Relaxed structures: Al3NPSb

A uniaxial stress strained Al3NPSb along [100]. Positive strain is tensile. Indices refer to the conventional cell of the ordered crystal (Cm). The atoms and the rest of the lattice relaxed, so that the only stress is the imposed one.

Al3NPSb (Cm), relaxed in LDA (SIESTA):
{"group": "Cm", "cell": {"a": 12.537, "b": 3.614, "c": 5.272, "beta": 114.85}, "sites": [["Al", "2a", 0.1438, 0.5, 0.5521], ["Al", "2a", 0.371, 0, 0.3601], ["Al", "2a", 0.4854, 0.5, 0.0657], ["N", "2a", 0.4945, 0, 0.2441], ["P", "2a", 0.3411, 0.5, 0.6007], ["Sb", "2a", 0.1642, 0, 0.9273]]}

Al3NPSb (Cm), +0.5% uniaxial strain along [100], relaxed in r2SCAN (VASP):
{"group": "Cm", "cell": {"a": 12.61, "b": 3.695, "c": 5.264, "beta": 114.52}, "sites": [["Al", "2a", 0.1434, 0.5, 0.729], ["Al", "2a", 0.3706, 0, 0.3815], ["Al", "2a", 0.4862, 0.5, 0.9082], ["N", "2a", 0.4949, 0, 0.7435], ["P", "2a", 0.3405, 0.5, 0.0835], ["Sb", "2a", 0.1645, 0, 0.4043]]}

Al3NPSb (Cm), +0.5% uniaxial strain along [100], relaxed in PBEsol (VASP):
{"group": "Cm", "cell": {"a": 12.644, "b": 3.627, "c": 5.289, "beta": 114.49}, "sites": [["Al", "2a", 0.1438, 0.5, 0.7389], ["Al", "2a", 0.3716, 0, 0.3824], ["Al", "2a", 0.4852, 0.5, 0.904], ["N", "2a", 0.4942, 0, 0.7444], ["P", "2a", 0.341, 0.5, 0.0806], ["Sb", "2a", 0.1641, 0, 0.3997]]}

Al3NPSb (Cm), +0.5% uniaxial strain along [100], relaxed in LDA (SIESTA):
{"group": "Cm", "cell": {"a": 12.561, "b": 3.611, "c": 5.264, "beta": 114.55}, "sites": [["Al", "2a", 0.1438, 0.5, 0.736], ["Al", "2a", 0.3713, 0, 0.3826], ["Al", "2a", 0.4855, 0.5, 0.9057], ["N", "2a", 0.4945, 0, 0.7446], ["P", "2a", 0.3408, 0.5, 0.081], ["Sb", "2a", 0.1641, 0, 0.4001]]}

Al3NPSb (Cm), +1% uniaxial strain along [100], relaxed in r2SCAN (VASP):
{"group": "Cm", "cell": {"a": 12.634, "b": 3.688, "c": 5.261, "beta": 114.22}, "sites": [["Al", "2a", 0.1434, 0.5, 0.7299], ["Al", "2a", 0.3708, 0, 0.3821], ["Al", "2a", 0.4862, 0.5, 0.9084], ["N", "2a", 0.4948, 0, 0.7431], ["P", "2a", 0.3404, 0.5, 0.0831], ["Sb", "2a", 0.1644, 0, 0.4033]]}

Al3NPSb (Cm), +1% uniaxial strain along [100], relaxed in PBEsol (VASP):
{"group": "Cm", "cell": {"a": 12.668, "b": 3.622, "c": 5.281, "beta": 114.16}, "sites": [["Al", "2a", 0.1439, 0.5, 0.7397], ["Al", "2a", 0.3719, 0, 0.383], ["Al", "2a", 0.4853, 0.5, 0.9045], ["N", "2a", 0.4941, 0, 0.744], ["P", "2a", 0.3408, 0.5, 0.0801], ["Sb", "2a", 0.1641, 0, 0.3988]]}

Al3NPSb (Cm), +1% uniaxial strain along [100], relaxed in LDA (SIESTA):
{"group": "Cm", "cell": {"a": 12.584, "b": 3.606, "c": 5.257, "beta": 114.22}, "sites": [["Al", "2a", 0.1438, 0.5, 0.7366], ["Al", "2a", 0.3715, 0, 0.3831], ["Al", "2a", 0.4856, 0.5, 0.9063], ["N", "2a", 0.4944, 0, 0.7442], ["P", "2a", 0.3405, 0.5, 0.0805], ["Sb", "2a", 0.1641, 0, 0.3992]]}

Al3NPSb (Cm), +1.5% uniaxial strain along [100], relaxed in r2SCAN (VASP):
{"group": "Cm", "cell": {"a": 12.66, "b": 3.678, "c": 5.26, "beta": 113.94}, "sites": [["Al", "2a", 0.1435, 0.5, 0.7311], ["Al", "2a", 0.3711, 0, 0.3827], ["Al", "2a", 0.4862, 0.5, 0.9086], ["N", "2a", 0.4947, 0, 0.7427], ["P", "2a", 0.3403, 0.5, 0.0827], ["Sb", "2a", 0.1643, 0, 0.4022]]}

Al3NPSb (Cm), +1.5% uniaxial strain along [100], relaxed in PBEsol (VASP):
{"group": "Cm", "cell": {"a": 12.693, "b": 3.616, "c": 5.273, "beta": 113.84}, "sites": [["Al", "2a", 0.1439, 0.5, 0.7405], ["Al", "2a", 0.3721, 0, 0.3836], ["Al", "2a", 0.4854, 0.5, 0.905], ["N", "2a", 0.494, 0, 0.7435], ["P", "2a", 0.3405, 0.5, 0.0795], ["Sb", "2a", 0.1641, 0, 0.3978]]}

Al3NPSb (Cm), +1.5% uniaxial strain along [100], relaxed in LDA (SIESTA):
{"group": "Cm", "cell": {"a": 12.609, "b": 3.602, "c": 5.249, "beta": 113.9}, "sites": [["Al", "2a", 0.1439, 0.5, 0.7374], ["Al", "2a", 0.3718, 0, 0.3837], ["Al", "2a", 0.4857, 0.5, 0.9068], ["N", "2a", 0.4943, 0, 0.7438], ["P", "2a", 0.3403, 0.5, 0.08], ["Sb", "2a", 0.1641, 0, 0.3983]]}

Al3NPSb (Cm), +1.5% uniaxial strain along [100], other dimensions held, relaxed in r2SCAN (VASP):
{"group": "Cm", "cell": {"a": 12.668, "b": 3.7, "c": 5.281, "beta": 114.08}, "sites": [["Al", "2a", 0.1433, 0.5, 0.7289], ["Al", "2a", 0.371, 0, 0.3824], ["Al", "2a", 0.4863, 0.5, 0.9092], ["N", "2a", 0.4948, 0, 0.7425], ["P", "2a", 0.3402, 0.5, 0.0835], ["Sb", "2a", 0.1643, 0, 0.4035]]}

Al3NPSb (Cm), +1.5% uniaxial strain along [100], other dimensions held, relaxed in PBEsol (VASP):
{"group": "Cm", "cell": {"a": 12.702, "b": 3.631, "c": 5.311, "beta": 114.07}, "sites": [["Al", "2a", 0.1439, 0.5, 0.7387], ["Al", "2a", 0.372, 0, 0.3833], ["Al", "2a", 0.4853, 0.5, 0.9051], ["N", "2a", 0.4941, 0, 0.7434], ["P", "2a", 0.3407, 0.5, 0.0806], ["Sb", "2a", 0.164, 0, 0.3988]]}

Al3NPSb (Cm), +1.5% uniaxial strain along [100], other dimensions held, relaxed in LDA (SIESTA):
{"group": "Cm", "cell": {"a": 12.618, "b": 3.614, "c": 5.286, "beta": 114.13}, "sites": [["Al", "2a", 0.1438, 0.5, 0.7359], ["Al", "2a", 0.3717, 0, 0.3835], ["Al", "2a", 0.4857, 0.5, 0.9068], ["N", "2a", 0.4944, 0, 0.7436], ["P", "2a", 0.3404, 0.5, 0.081], ["Sb", "2a", 0.164, 0, 0.3992]]}
